Mg3Pt2ZnGa3 (P-62m)

Mg3Pt2ZnGa3 was derived from Mg3Pt2PdGa3 (P-62m) by replacing Pd by Zn.

Method
The geometry is from r2SCAN (our DFT code, 500 eV cutoff) under symmetry constraints. Values from PBEsol (our DFT code) and the machine-learned potential PET-MAD-S 1.6 follow a separate relaxation.

Computing times, on virtual CPUs of a shared AMD EPYC server
Method | k-points | One run
r2SCAN (our DFT code) | 6×6×9 | 79 s on 1 CPU
r2SCAN (VASP) | 6×6×9 | not given
PBEsol (our DFT code) | 6×6×9 | 46 s on 1 CPU
r2SCAN+SOC (our DFT code) | 6×6×9 | 78 s on 2 CPUs
HSEsol (our DFT code) | 6×6×9 | 62 s on 8 CPUs
HSE06 (our DFT code) | 6×6×9 | 63 s on 8 CPUs
PET-MAD-S 1.6 | n/a | under 1 s on 1 CPU
One run is the wall time to compute the 9-atom cell from scratch, at fixed geometry with those k-points, plus any analysis of its bands, orbitals and charges, which differs between methods.

The cell's proportions changed by 25% as it relaxed. The resistivity is only the part that phonons cause in a perfect, ordered crystal, by the Boltzmann equation with harmonic phonons and no thermal expansion. In tests, half of 74 compounds measured 1.1 to 2 times r2SCAN's value, or 1.2 to 2.1 times PBEsol's, in part from their defects. A quarter measured more, carbides often several times as much, and a few about a third less than was computed. Spin-orbit coupling is left out, and can matter with Pt: in tests with Ta, W, Re, Ir and Pt, leaving it out put the resistivity 4 to 36% low. The mean over directions is the inverse of the mean conductivity, and is near a polycrystal's value.

Structure
{"space_group": "P-62m (No. 189)", "abc_angstrom": [7.404, 7.404, 3.077], "angles": [90, 90, 120], "sites": [["Mg", "3f", 0, 0.3806, 0], ["Ga", "3g", 0, 0.7056, 0.5], ["Zn", "1a", 0, 0, 0], ["Pt", "2d", 0.3333, 0.6667, 0.5]]}

Properties
Property | r2SCAN | PBEsol | PET-MAD-S 1.6
Formation energy (eV/atom) | −0.541 | −0.517 | −0.556
Volume per atom (Å³) | 16.23 | 16.07 | 16.21
Resistivity from phonons at 300 K (mean over directions), in μΩ cm | n/a | 12.2 | n/a
Bulk modulus (GPa) | n/a | 94 | 89

It has no band gap in r2SCAN. It has none in HSEsol or HSE06 either.

Stability
At 0 K, PBEsol finds no imaginary vibration in a supercell of 144 atoms.